Relaxed structures: AuCu3Sn4

Shear strain was applied to AuCu3Sn4 between [010] and [100]. The strain is the decrease of the right angle between them, in hundredths of a radian. Indices refer to the conventional cell of the ordered crystal (C2/m). On the hexagonal axes of the simpler crystal in which Cu and Au aren't told apart, [010] is of the type <11-20> and [100] is of the type <10-12>. Only the atoms relaxed in the strained cells.

AuCu3Sn4 (C2/m), relaxed in PW91 (SIESTA):
{"group": "C2/m", "cell": {"a": 12.748, "b": 4.26, "c": 7.36, "beta": 125.22}, "sites": [["Au", "2d", 0, 0.5, 0.5], ["Cu", "2a", 0, 0, 0], ["Cu", "4i", 0.244, 0, 0.2373], ["Sn", "4i", 0.127, 0.5, 0.9689], ["Sn", "4i", 0.1333, 0, 0.4593]]}

AuCu3Sn4 (C2/m), +1.5% shear strain between [010] and [100], relaxed in PBEsol (Quantum ESPRESSO):
{"group": "P-1", "cell": {"a": 4.194, "b": 6.561, "c": 6.595, "alpha": 66.55, "beta": 71.75, "gamma": 72.22}, "sites": [["Au", "1h", 0.5, 0.5, 0.5], ["Cu", "1a", 0, 0, 0], ["Cu", "2i", 0.2422, 0.7493, 0.7631], ["Sn", "2i", 0.1311, 0.1936, 0.5394], ["Sn", "2i", 0.3759, 0.2847, 0.9687]]}

AuCu3Sn4 (C2/m), +1.5% shear strain between [010] and [100], relaxed in PW91 (SIESTA):
{"group": "P-1", "cell": {"a": 4.261, "b": 6.69, "c": 6.714, "alpha": 66.59, "beta": 71.79, "gamma": 72.29}, "sites": [["Au", "1h", 0.5, 0.5, 0.5], ["Cu", "1a", 0, 0, 0], ["Cu", "2i", 0.2419, 0.7492, 0.7627], ["Sn", "2i", 0.1311, 0.1926, 0.5407], ["Sn", "2i", 0.376, 0.2849, 0.9688]]}

AuCu3Sn4 (C2/m), +3% shear strain between [010] and [100], relaxed in PBEsol (Quantum ESPRESSO):
{"group": "P-1", "cell": {"a": 4.194, "b": 6.531, "c": 6.585, "alpha": 66.78, "beta": 72.01, "gamma": 73.0}, "sites": [["Au", "1h", 0.5, 0.5, 0.5], ["Cu", "1a", 0, 0, 0], ["Cu", "2i", 0.2407, 0.749, 0.7633], ["Sn", "2i", 0.1288, 0.1935, 0.5396], ["Sn", "2i", 0.3785, 0.2846, 0.9686]]}

AuCu3Sn4 (C2/m), +3% shear strain between [010] and [100], relaxed in PW91 (SIESTA):
{"group": "P-1", "cell": {"a": 4.261, "b": 6.66, "c": 6.704, "alpha": 66.81, "beta": 72.05, "gamma": 73.07}, "sites": [["Au", "1h", 0.5, 0.5, 0.5], ["Cu", "1a", 0, 0, 0], ["Cu", "2i", 0.2405, 0.749, 0.7628], ["Sn", "2i", 0.1288, 0.1926, 0.5409], ["Sn", "2i", 0.3786, 0.2847, 0.9688]]}

AuCu3Sn4 (C2/m), +4.5% shear strain between [010] and [100], relaxed in PBEsol (Quantum ESPRESSO):
{"group": "P-1", "cell": {"a": 4.194, "b": 6.502, "c": 6.575, "alpha": 67.01, "beta": 72.26, "gamma": 73.78}, "sites": [["Au", "1h", 0.5, 0.5, 0.5], ["Cu", "1a", 0, 0, 0], ["Cu", "2i", 0.2391, 0.7487, 0.7635], ["Sn", "2i", 0.1263, 0.1933, 0.5401], ["Sn", "2i", 0.3811, 0.2845, 0.9685]]}

AuCu3Sn4 (C2/m), +4.5% shear strain between [010] and [100], relaxed in PW91 (SIESTA):
{"group": "P-1", "cell": {"a": 4.262, "b": 6.631, "c": 6.694, "alpha": 67.04, "beta": 72.3, "gamma": 73.85}, "sites": [["Au", "1h", 0.5, 0.5, 0.5], ["Cu", "1a", 0, 0, 0], ["Cu", "2i", 0.239, 0.7486, 0.7631], ["Sn", "2i", 0.1266, 0.1923, 0.5413], ["Sn", "2i", 0.3811, 0.2845, 0.9687]]}
